Relaxed structures: Cs2ZrI6

Biaxial strain was applied to Cs2ZrI6 in the (001) plane. Positive strain is tensile. Indices refer to the conventional cell of the ordered crystal (Fm-3m). The atoms and the rest of the lattice relaxed, so that the only stress is the imposed one.

Cs2ZrI6 (Fm-3m), relaxed in PBEsol (Quantum ESPRESSO):
{"group": "Fm-3m", "cell": {"a": 11.524}, "sites": [["Cs", "8c", 0.25, 0.25, 0.25], ["I", "24e", 0, 0, 0.247], ["Zr", "4a", 0, 0, 0]]}

Cs2ZrI6 (Fm-3m), relaxed in LDA (SIESTA):
{"group": "Fm-3m", "cell": {"a": 11.282}, "sites": [["Cs", "8c", 0.25, 0.25, 0.25], ["I", "24e", 0, 0, 0.2507], ["Zr", "4a", 0, 0, 0]]}

Cs2ZrI6 (Fm-3m), -1.6% biaxial strain in the (001) plane, relaxed in PBEsol (Quantum ESPRESSO):
{"group": "I4/mmm", "cell": {"a": 8.018, "c": 11.705}, "sites": [["Cs", "4d", 0, 0.5, 0.25], ["I", "4e", 0, 0, 0.2439], ["I", "8h", 0.2498, 0.2498, 0.5], ["Zr", "2a", 0, 0, 0]]}

Cs2ZrI6 (Fm-3m), -1.6% biaxial strain in the (001) plane, relaxed in LDA (SIESTA):
{"group": "I4/mmm", "cell": {"a": 7.851, "c": 11.468}, "sites": [["Cs", "4d", 0, 0.5, 0.25], ["I", "4e", 0, 0, 0.2475], ["I", "8h", 0.2463, 0.2463, 0.5], ["Zr", "2a", 0, 0, 0]]}

Cs2ZrI6 (Fm-3m), -0.8% biaxial strain in the (001) plane, relaxed in PBEsol (Quantum ESPRESSO):
{"group": "I4/mmm", "cell": {"a": 8.083, "c": 11.616}, "sites": [["Cs", "4d", 0, 0.5, 0.25], ["I", "4e", 0, 0, 0.2454], ["I", "8h", 0.2486, 0.2486, 0], ["Zr", "2a", 0, 0, 0]]}

Cs2ZrI6 (Fm-3m), -0.8% biaxial strain in the (001) plane, relaxed in LDA (SIESTA):
{"group": "I4/mmm", "cell": {"a": 7.915, "c": 11.378}, "sites": [["Cs", "4d", 0, 0.5, 0.25], ["I", "4e", 0, 0, 0.249], ["I", "8h", 0.2478, 0.2478, 0.5], ["Zr", "2a", 0, 0, 0]]}

Cs2ZrI6 (Fm-3m), +0.8% biaxial strain in the (001) plane, relaxed in PBEsol (Quantum ESPRESSO):
{"group": "I4/mmm", "cell": {"a": 8.214, "c": 11.429}, "sites": [["Cs", "4d", 0, 0.5, 0.25], ["I", "4e", 0, 0, 0.2486], ["I", "8h", 0.2453, 0.2453, 0], ["Zr", "2a", 0, 0, 0]]}

Cs2ZrI6 (Fm-3m), +0.8% biaxial strain in the (001) plane, relaxed in LDA (SIESTA):
{"group": "I4/mmm", "cell": {"a": 8.043, "c": 11.182}, "sites": [["Cs", "4d", 0, 0.5, 0.25], ["I", "4e", 0, 0, 0.2526], ["I", "8h", 0.2492, 0.2492, 0], ["Zr", "2a", 0, 0, 0]]}

Cs2ZrI6 (Fm-3m), +1.6% biaxial strain in the (001) plane, relaxed in PBEsol (Quantum ESPRESSO):
{"group": "I4/mmm", "cell": {"a": 8.279, "c": 11.327}, "sites": [["Cs", "4d", 0, 0.5, 0.25], ["I", "4e", 0, 0, 0.2505], ["I", "8h", 0.2437, 0.2437, 0], ["Zr", "2a", 0, 0, 0]]}

Cs2ZrI6 (Fm-3m), +1.6% biaxial strain in the (001) plane, relaxed in LDA (SIESTA):
{"group": "I4/mmm", "cell": {"a": 8.107, "c": 11.078}, "sites": [["Cs", "4d", 0, 0.5, 0.25], ["I", "4e", 0, 0, 0.2546], ["I", "8h", 0.2476, 0.2476, 0], ["Zr", "2a", 0, 0, 0]]}

Cs2ZrI6 (Fm-3m), +1.6% biaxial strain in the (001) plane, other dimensions held, relaxed in PBEsol (Quantum ESPRESSO):
{"group": "I4/mmm", "cell": {"a": 8.279, "c": 11.524}, "sites": [["Cs", "4d", 0, 0.5, 0.25], ["I", "4e", 0, 0, 0.247], ["I", "8h", 0.2437, 0.2437, 0], ["Zr", "2a", 0, 0, 0]]}

Cs2ZrI6 (Fm-3m), +1.6% biaxial strain in the (001) plane, other dimensions held, relaxed in LDA (SIESTA):
{"group": "I4/mmm", "cell": {"a": 8.107, "c": 11.284}, "sites": [["Cs", "4d", 0, 0.5, 0.25], ["I", "4e", 0, 0, 0.2509], ["I", "8h", 0.2477, 0.2477, 0], ["Zr", "2a", 0, 0, 0]]}
